Computed properties of AgCu2I4 (P-42m)

The starting structure is a calculated one from the Open Quantum Materials Database.

Structure relaxed by r2SCAN in the program VASP. Also run on that structure: the hybrid HSE06 (VASP). Relaxed separately: PBEsol (GPAW) and the machine-learned potential MACE-MPA-0.

Computing times, on virtual CPUs of a shared AMD EPYC server
Method | k-points | One run
r2SCAN (VASP) | 6×6×6 | not given
r2SCAN (GPAW) | 6×6×6 | 3 min on 8 CPUs
PBEsol (GPAW) | 6×6×6 | 2.7 min on 2 CPUs
HSE06 (VASP) | 6×6×6 | not given
HSEsol (VASP) | 6×6×6 | not given
MACE-MPA-0 | n/a | under 1 s on 1 CPU
One run is the wall time to compute the 7-atom cell from scratch, at fixed geometry with those k-points, plus any analysis of its bands, orbitals and charges, which differs between methods. HSE06 (VASP) takes its exact exchange from every second k-point along each axis. HSEsol (VASP) takes its exact exchange from every second k-point along each axis.

The formation energy's elemental references include the I2 molecule. HSE06 tends to make a metal's bands too wide and its moments too large, so a GGA is often nearer to measurement. The density of states is a broadened average over interpolated bands, and can be 20% or more from the value at the Fermi level itself.

The crystal is tetragonal, P-42m (No. 111), with a = 5.986 Å, c = 6.345 Å. Its sites are Cu 2f (0, 1/2, 1/2); Ag 1a (0, 0, 0); I 4n (0.263, 0.263, 0.265).

Property | Method and value
Formation energy (eV/atom) | r2SCAN gives −0.381, PBEsol gives −0.338, MACE-MPA-0 gives −0.340
Volume per atom (Å³) | r2SCAN gives 32.48, PBEsol gives 31.12, MACE-MPA-0 gives 33.66
Bulk modulus (GPa) | MACE-MPA-0 gives 18
Density of states at E_F (states/eV per atom) | r2SCAN gives 0.77, HSE06 gives 0.59, PBEsol gives 0.73

It has no band gap in r2SCAN, and the states at the Fermi level are mainly Cu d and I p. It has none in HSE06 or HSEsol either. The tight-binding model GFN1-xTB disagrees on the density of states at E_F, giving 1.19 states/eV per atom.

At 0 K, MACE-MPA-0 finds no imaginary vibration in a supercell of 56 atoms.